Relaxed structures: GaAl4P2N3

In GaAl4P2N3, every P atom was replaced by As or Sb. Each began in the structure of GaAl4P2N3, and the atoms and the lattice relaxed within its symmetry.

GaAl4As2N3 (C2), relaxed in PBEsol:
{"group": "C2", "cell": {"a": 10.693, "b": 4.882, "c": 7.67, "beta": 133.88}, "sites": [["Al", "4c", 0.0511, 0.0074, 0.736], ["Al", "4c", 0.1828, 0.5387, 0.5573], ["As", "4c", 0.1967, 0.7533, 0.1019], ["Ga", "2a", 0, 0.4, 0], ["N", "2b", 0, 0.7549, 0.5], ["N", "4c", 0.12, 0.2481, 0.3333]]}

GaAl4Sb2N3 (C2), unstable to distortion according to a learned potential, relaxed in PBEsol:
{"group": "C2", "cell": {"a": 10.846, "b": 4.709, "c": 8.315, "beta": 130.18}, "sites": [["Al", "4c", 0.1285, 0.9483, 0.4431], ["Al", "4c", 0.1674, 0.4809, 0.7009], ["Ga", "2a", 0, 0.6908, 0], ["N", "2b", 0, 0.7402, 0.5], ["N", "4c", 0.2452, 0.7521, 0.3821], ["Sb", "4c", 0.1093, 0.2282, 0.93]]}

GaAl4As2N3 (C2), held on the lattice of GaAl4P2N3, relaxed in r2SCAN:
{"group": "C2", "cell": {"a": 10.601, "b": 4.804, "c": 7.589, "beta": 134.24}, "sites": [["Al", "4c", 0.0517, 0.0074, 0.7368], ["Al", "4c", 0.1829, 0.5384, 0.558], ["As", "4c", 0.1973, 0.7535, 0.102], ["Ga", "2a", 0, 0.4013, 0], ["N", "2b", 0, 0.7546, 0.5], ["N", "4c", 0.12, 0.2477, 0.3333]]}

GaAl4As2N3 (C2), held on the lattice of GaAl4P2N3, relaxed in PBEsol:
{"group": "C2", "cell": {"a": 10.574, "b": 4.813, "c": 7.568, "beta": 134.16}, "sites": [["Al", "4c", 0.051, 0.0086, 0.7357], ["Al", "4c", 0.1817, 0.5396, 0.5562], ["As", "4c", 0.1957, 0.7533, 0.1014], ["Ga", "2a", 0, 0.3958, 0], ["N", "2b", 0, 0.7541, 0.5], ["N", "4c", 0.1205, 0.2486, 0.3336]]}
